Relaxed structures: La3Cu2Zn7

In La3Cu2Zn7, one Cu atom in 6 was replaced by Ni, Pd or Au. All runs used one cell of 36 atoms, in which the atoms and the lattice relaxed.

La3Cu2Zn7 (C2/m), relaxed in PBEsol:
{"group": "C2/m", "cell": {"a": 9.351, "b": 5.398, "c": 9.212, "beta": 109.85}, "sites": [["Cu", "4i", 0.1659, 0.5, 0.9983], ["La", "2a", 0, 0, 0], ["La", "4i", 0.1482, 0, 0.4439], ["Zn", "2d", 0, 0.5, 0.5], ["Zn", "4i", 0.0772, 0.5, 0.2325], ["Zn", "8j", 0.172, 0.2507, 0.7673]]}

Ni substituting for Cu in La3Cu2Zn7 (C2/m), 1 in 6, relaxed in PBEsol:
36
Lattice="2.7052 -1.5618 -8.631 -0.0003 -9.3534 -0.0032 -8.0999 4.6765 0.0064" pbc="T T T"
La 0.005 -6.197 -8.622
Cu -5.392 -3.12 -8.617
La -2.658 -1.583 -8.624
La 2.669 -1.583 -8.622
Cu -2.694 1.552 -8.617
Zn -1.327 -3.884 -6.655
Zn 1.333 -3.887 -6.661
Zn 0 -1.586 -6.655
Zn 1.363 -8.566 -6.622
Zn -2.7 -6.251 -6.619
Zn -4.052 -3.896 -6.618
Zn -5.383 -1.57 -6.611
Zn -4.032 0.77 -6.611
Zn -1.352 0.78 -6.618
La 0.004 -6.238 -4.803
La -2.696 -1.561 -4.761
La -5.395 3.115 -4.796
Zn -5.396 -3.118 -4.298
Zn 0.001 -3.119 -4.298
Zn -2.698 1.556 -4.298
La 0.005 -9.354 -3.85
La -2.698 -4.681 -3.847
La -5.406 0.003 -3.836
Zn -4.046 -7.011 -2.013
Zn -1.353 -7.011 -2.015
Zn -5.405 -4.676 -2.012
Zn 0.002 -4.674 -2.015
Zn -6.751 -2.345 -2.01
Zn -4.059 -2.348 -1.98
Zn -1.341 -2.343 -1.973
Zn -2.696 0.012 -1.98
Zn -6.752 2.335 -2.009
Cu -2.702 -7.755 -0.012
Cu -5.435 -3.136 -0.009
Ni -2.705 -1.556 -0.015
Cu -8.063 1.537 -0.004

Ni substituting for Cu in La3Cu2Zn7 (C2/m), 1 in 6, relaxed in HISS:
36
Lattice="2.7744 -1.6018 -8.7878 -0.0011 -9.5794 -0.006 -8.2944 4.7888 0.0119" pbc="T T T"
La 0.01 -6.338 -8.776
Cu -5.516 -3.196 -8.762
La -2.708 -1.63 -8.776
La 2.728 -1.63 -8.776
Cu -2.755 1.585 -8.762
Zn -1.351 -3.975 -6.787
Zn 1.358 -3.978 -6.804
Zn 0.001 -1.633 -6.787
Zn 1.403 -8.77 -6.741
Zn -2.764 -6.411 -6.735
Zn -4.141 -3.992 -6.735
Zn -5.503 -1.606 -6.725
Zn -4.127 0.779 -6.725
Zn -1.379 0.792 -6.735
La -5.52 -6.387 -4.927
La 0.005 -6.395 -4.932
La -2.766 -1.596 -4.855
Zn -5.524 -3.194 -4.371
Zn 0.002 -3.194 -4.366
Zn -2.762 1.591 -4.371
La 0.014 -9.582 -3.891
La -2.756 -4.801 -3.885
La -5.543 0.007 -3.871
Zn -4.146 -7.177 -2.05
Zn -1.379 -7.178 -2.055
Zn 0.001 -4.791 -2.058
Zn -5.534 -4.797 -2.049
Zn -6.918 -2.402 -2.045
Zn -4.159 -2.407 -2.005
Zn -1.376 -2.399 -1.993
Zn -2.761 0.016 -2.005
Zn -6.91 2.393 -2.047
Cu -2.766 -7.934 -0.018
Cu -5.573 -3.218 -0.012
Ni -2.78 -1.588 -0.02
Cu -8.245 1.567 -0.009

Ni substituting for Cu in La3Cu2Zn7 (C2/m), 1 in 6, relaxed in HSE06:
36
Lattice="2.7739 -1.6015 -8.8252 -0.0007 -9.5751 -0.0063 -8.2912 4.7869 0.0127" pbc="T T T"
La 0.011 -6.333 -8.814
Cu -5.513 -3.196 -8.797
La -2.703 -1.631 -8.813
La 2.726 -1.63 -8.814
Cu -2.753 1.585 -8.797
Zn 1.397 -8.772 -6.772
Zn -2.761 -6.4 -6.765
Zn -4.137 -3.994 -6.764
Zn -1.354 -3.978 -6.812
Zn 1.366 -3.981 -6.828
Zn -5.503 -1.603 -6.754
Zn 0.003 -1.626 -6.812
Zn -4.127 0.78 -6.754
Zn -1.374 0.792 -6.764
La -5.514 -6.384 -4.934
La 0.006 -6.396 -4.941
La -2.766 -1.595 -4.882
Zn -5.52 -3.192 -4.386
Zn 0.002 -3.193 -4.395
Zn -2.76 1.589 -4.386
La 0.011 -9.58 -3.915
La -2.754 -4.795 -3.908
La -5.541 0.007 -3.896
Zn -4.146 -7.174 -2.06
Zn -1.378 -7.174 -2.064
Zn -5.532 -4.795 -2.058
Zn 0.001 -4.79 -2.067
Zn -6.916 -2.398 -2.053
Zn -6.907 2.393 -2.054
Zn -4.148 -2.399 -2.014
Zn -1.383 -2.393 -2.002
Zn -2.76 0.004 -2.014
Cu -2.766 -7.932 -0.024
Cu -5.57 -3.215 -0.018
Ni -2.777 -1.589 -0.007
Cu -8.242 1.567 -0.012

Pd substituting for Cu in La3Cu2Zn7 (C2/m), 1 in 6, relaxed in PBEsol:
36
Lattice="2.7143 -1.5671 -8.6482 -0.0001 -9.3855 -0.003 -8.128 4.6927 0.0061" pbc="T T T"
La 0.007 -6.261 -8.634
Cu -5.41 -3.129 -8.618
La -2.709 -1.564 -8.642
Cu -2.705 1.557 -8.618
La -5.411 3.124 -8.628
Zn 1.375 -8.599 -6.63
Zn -2.703 -6.277 -6.627
Zn -4.06 -3.903 -6.628
Zn -1.357 -3.911 -6.62
Zn 1.358 -3.913 -6.626
Zn -5.411 -1.569 -6.625
Zn -0.001 -1.562 -6.62
Zn -4.056 0.777 -6.625
Zn -1.359 0.775 -6.628
La -5.401 -6.252 -4.804
La 0.004 -6.275 -4.807
La -2.719 -1.559 -4.75
Zn -5.417 -3.13 -4.327
Zn 0.004 -3.131 -4.334
Zn -2.707 1.563 -4.327
La 0.016 -9.382 -3.854
La -2.705 -4.708 -3.851
La -5.432 0.008 -3.839
Zn -4.136 -2.397 -2.058
Zn -1.285 -2.387 -2.056
Zn -2.702 0.088 -2.058
Zn -4.067 -7.025 -2.002
Zn -1.348 -7.024 -2.004
Zn -5.428 -4.706 -2.001
Zn 0.006 -4.701 -2.011
Zn -6.787 -2.351 -1.999
Zn -6.764 2.345 -2.005
Pd -2.718 -1.559 -0.057
Cu -2.71 -7.804 -0.006
Cu -5.434 -3.137 -0.003
Cu -8.113 1.556 -0.005

Pd substituting for Cu in La3Cu2Zn7 (C2/m), 1 in 6, relaxed in HISS:
36
Lattice="2.7807 -1.6054 -8.8075 -0.0006 -9.6102 -0.0041 -8.3218 4.8046 0.0083" pbc="T T T"
La 0.008 -6.404 -8.792
Cu -5.534 -3.202 -8.765
La -2.764 -1.608 -8.798
La 2.775 -1.61 -8.792
Cu -2.768 1.588 -8.765
Zn -1.387 -4 -6.762
Zn 1.377 -3.999 -6.766
Zn -0.004 -1.604 -6.762
Zn 1.417 -8.798 -6.746
Zn -2.769 -6.439 -6.742
Zn -4.149 -3.997 -6.747
Zn -5.53 -1.599 -6.74
Zn -4.155 0.784 -6.74
Zn -1.388 0.786 -6.747
La -5.527 -6.401 -4.936
La 0.005 -6.428 -4.94
La -2.794 -1.591 -4.829
Zn -5.545 -3.205 -4.403
Zn 0.002 -3.205 -4.415
Zn -2.771 1.599 -4.403
La 0.027 -9.613 -3.9
La -2.758 -4.827 -3.896
La -5.577 0.016 -3.873
Zn 0.004 -4.82 -2.051
Zn -4.248 -2.465 -2.086
Zn -1.306 -2.449 -2.081
Zn -2.763 0.107 -2.086
Zn -4.168 -7.186 -2.039
Zn -1.369 -7.187 -2.043
Zn -5.557 -4.832 -2.039
Zn -6.957 -2.408 -2.035
Zn -6.92 2.406 -2.043
Pd -2.789 -1.593 -0.075
Cu -2.773 -7.976 -0.01
Cu -5.575 -3.222 -0.006
Cu -8.294 1.585 -0.009

Pd substituting for Cu in La3Cu2Zn7 (C2/m), 1 in 6, relaxed in HSE06:
36
Lattice="2.7811 -1.6057 -8.841 0.0005 -9.6046 -0.0051 -8.3186 4.8028 0.0101" pbc="T T T"
La 0.011 -6.402 -8.826
Cu -5.53 -3.203 -8.798
La -2.763 -1.606 -8.83
La 2.777 -1.611 -8.826
Cu -2.764 1.588 -8.798
Zn 1.412 -8.798 -6.775
Zn -2.765 -6.427 -6.77
Zn -4.146 -3.999 -6.773
Zn -1.387 -4.004 -6.781
Zn 1.388 -4.003 -6.788
Zn -5.529 -1.598 -6.767
Zn 0.002 -1.599 -6.781
Zn -4.153 0.785 -6.767
Zn -1.382 0.788 -6.773
La -5.521 -6.397 -4.94
La 0.007 -6.427 -4.946
La -2.787 -1.592 -4.859
Zn -5.54 -3.202 -4.414
Zn 0.003 -3.203 -4.428
Zn -2.769 1.597 -4.414
La 0.025 -9.606 -3.922
La -2.76 -4.822 -3.917
La -5.571 0.015 -3.897
Zn -1.37 -7.185 -2.053
Zn 0.003 -4.816 -2.061
Zn -4.225 -2.45 -2.092
Zn -1.325 -2.436 -2.087
Zn -2.763 0.082 -2.092
Zn -6.919 2.406 -2.051
Zn -4.166 -7.185 -2.05
Zn -5.553 -4.825 -2.047
Zn -6.951 -2.404 -2.045
Pd -2.788 -1.592 -0.051
Cu -2.773 -7.979 -0.017
Cu -5.567 -3.214 -0.012
Cu -8.295 1.588 -0.013

Au substituting for Cu in La3Cu2Zn7 (C2/m), 1 in 6, relaxed in PBEsol:
36
Lattice="2.7102 -1.5647 -8.7085 -0.001 -9.3794 -0.0019 -8.1213 4.6888 0.0038" pbc="T T T"
La 0.004 -6.286 -8.704
La -5.385 -6.241 -8.702
Cu -5.41 -3.13 -8.681
Cu -2.702 1.56 -8.681
Zn 1.367 -8.598 -6.681
Zn -2.7 -6.265 -6.68
Zn -4.062 -3.906 -6.681
Zn -5.419 -1.571 -6.682
Zn -4.056 0.789 -6.682
Zn -1.356 0.781 -6.681
Zn -1.388 -3.936 -6.62
Zn 1.393 -3.931 -6.622
Zn 0.007 -1.52 -6.62
La 0.002 -6.273 -4.835
La -5.397 -6.246 -4.834
La -2.72 -1.556 -4.847
Zn -5.413 -3.128 -4.367
Zn 0.001 -3.127 -4.377
Zn -2.706 1.562 -4.367
La 0.01 -9.371 -3.863
La -2.709 -4.704 -3.861
La -5.422 0.004 -3.86
Zn -4.117 -2.38 -2.096
Zn -1.3 -2.376 -2.101
Zn -2.705 0.065 -2.096
Zn -1.349 -7.029 -2.016
Zn -5.418 -4.698 -2.014
Zn 0.001 -4.695 -2.023
Zn -6.775 -2.342 -2.013
Zn -6.763 2.346 -2.019
Zn -4.067 2.348 -2.013
Cu -2.711 -7.81 -0.016
Cu -5.422 -3.128 -0.014
Cu 0.002 -3.128 -0.02
Au -2.707 -1.564 0.001
La -5.444 0.017 0.002

Au substituting for Cu in La3Cu2Zn7 (C2/m), 1 in 6, relaxed in HISS:
36
Lattice="2.7789 -1.6044 -8.8855 -0.0043 -9.5985 -0.0063 -8.3061 4.7956 0.0126" pbc="T T T"
La -5.512 -6.398 -8.874
La 0.009 -6.427 -8.88
Au 0.006 -3.204 -8.868
La -2.783 -1.594 -8.877
Cu -5.528 -3.21 -8.848
Cu -2.756 1.592 -8.848
Zn 1.402 -8.804 -6.818
Zn -2.757 -6.416 -6.811
Zn -4.147 -4.002 -6.816
Zn -1.414 -4.029 -6.76
Zn 1.429 -4.025 -6.768
Zn -5.536 -1.613 -6.809
Zn 0.011 -1.562 -6.76
Zn -4.143 0.8 -6.809
Zn -1.379 0.792 -6.816
La -5.517 -6.396 -4.975
La 0.005 -6.423 -4.982
La -2.782 -1.594 -4.981
Zn 0.002 -3.201 -4.458
Zn -5.533 -3.204 -4.44
Zn -2.763 1.594 -4.44
La 0.012 -9.596 -3.907
La -2.766 -4.815 -3.901
La -5.549 0.003 -3.892
Zn -1.38 -7.195 -2.066
Zn -5.541 -4.811 -2.06
Zn -0.002 -4.804 -2.072
Zn -6.933 -2.398 -2.052
Zn -4.197 -2.43 -2.122
Zn -1.345 -2.424 -2.123
Zn -2.765 0.049 -2.122
Zn -6.918 2.399 -2.059
Zn -4.161 2.402 -2.052
Cu -2.775 -7.99 -0.028
Cu -5.55 -3.205 -0.022
Cu 0.004 -3.203 -0.032

Au substituting for Cu in La3Cu2Zn7 (C2/m), 1 in 6, relaxed in HSE06:
36
Lattice="2.7771 -1.6034 -8.9093 -0.0049 -9.5993 -0.0052 -8.306 4.7954 0.0105" pbc="T T T"
Cu -2.761 -8.007 -8.877
La -5.515 -6.398 -8.899
La 0.007 -6.425 -8.905
Cu -5.53 -3.21 -8.871
Au 0.005 -3.204 -8.888
La -2.784 -1.594 -8.903
Zn 1.397 -8.803 -6.836
Zn -2.76 -6.413 -6.831
Zn -4.148 -4.004 -6.834
Zn -1.417 -4.031 -6.776
Zn 1.429 -4.026 -6.782
Zn -5.537 -1.61 -6.83
Zn 0.01 -1.558 -6.776
Zn -4.146 0.8 -6.83
Zn -1.378 0.794 -6.834
La -5.517 -6.395 -4.977
La 0.003 -6.425 -4.983
La -2.784 -1.593 -4.986
Zn -5.535 -3.204 -4.456
Zn 0.002 -3.202 -4.47
Zn -2.764 1.595 -4.456
La 0.01 -9.597 -3.926
La -2.766 -4.815 -3.921
La -5.549 0.003 -3.916
Zn -1.379 -7.194 -2.07
Zn -5.542 -4.813 -2.065
Zn -0.002 -4.806 -2.076
Zn -6.934 -2.398 -2.06
Zn -4.194 -2.428 -2.13
Zn -1.349 -2.422 -2.133
Zn -2.766 0.045 -2.13
Zn -6.917 2.4 -2.066
Zn -4.162 2.403 -2.06
Cu -2.777 -7.989 -0.029
Cu -5.553 -3.206 -0.024
Cu 0.005 -3.204 -0.033
